Crystal record: K4Na2PAs (P-6m2)

This crystal was modelled from K4Na2PSb (P-6m2) by replacing Sb by As.

Our DFT code relaxed the cell in HSE06, with our DFT code's soft PAW datasets, plane waves to 420 eV, Gaussian smearing of 0.02 eV. That geometry also served for RPA@r2SCAN (VASP). A copy was also relaxed with r2SCAN (our DFT code) and the machine-learned potential PET-OMat-S.

Computing times, on virtual CPUs of a shared Intel Xeon server
Method | k-points | One run
HSE06 (our DFT code) | 6×6×3 | 2.2 min on 4 CPUs
r2SCAN (our DFT code) | 6×6×3 | 2.5 min on 2 CPUs
r2SCAN+D3(BJ) (GPAW) | 6×6×3 | not given
HISS (our DFT code) | 3×3×2 | 3 min on 1 CPU
RPA@r2SCAN (VASP) | n/a | not given
PET-OMat-S | n/a | under 1 s on 1 CPU
One run is the wall time to compute the 8-atom cell from scratch, at fixed geometry with those k-points, plus any analysis of its bands, orbitals and charges, which differs between methods. Semilocal runs correct the energies, forces and stresses of HISS (our DFT code) for a coarse k-mesh, and a single run's time leaves them out. The RPA's time for a cell covers about twenty starts of its program, on the primitive cell and several k-meshes, which count as one run.

The formation energy's elemental references include orthorhombic P. The RPA's numerical error is about 5 meV per atom in a crystal with a clear gap and 15 in one without, or at times three times that, so it doesn't resolve smaller differences.

The crystal is hexagonal (P-6m2). Its primitive cell in POSCAR format:
K4Na2PAs
1.0
5.278 0 0
-2.639 4.5709 0
0 0 10.4687
Na P K As
2 1 4 1
Direct
0.6667 0.3333 0
0.6667 0.3333 0.5
0.3333 0.6667 0.5
0 0 0.3388
0 0 0.6612
0.3333 0.6667 0.1667
0.3333 0.6667 0.8333
0 0 0

Property | Method and value
Band gap (eV) | HSE06 gives 0.82, r2SCAN gives 0.70
Formation energy (eV/atom) | HSE06 gives −0.369, r2SCAN gives −0.461, RPA@r2SCAN gives −0.450, PET-OMat-S gives −0.329
Volume per atom (Å³) | HSE06 gives 31.57, r2SCAN gives 31.27, PET-OMat-S gives 32.42
Bulk modulus (GPa) | PET-OMat-S gives 15
Harmonic-mean electron mass (m_e) | r2SCAN gives 0.162
Harmonic-mean hole mass (m_e) | r2SCAN gives 0.90

In HSE06 the gap is direct. Local-orbital PBEsol in the program GPAW disagrees on the band gap, giving 0.08 eV. PBEsol in our DFT code disagrees on the band gap, giving 0.30 eV.

At 0 K, HSE06 finds no imaginary vibration at the zone centre.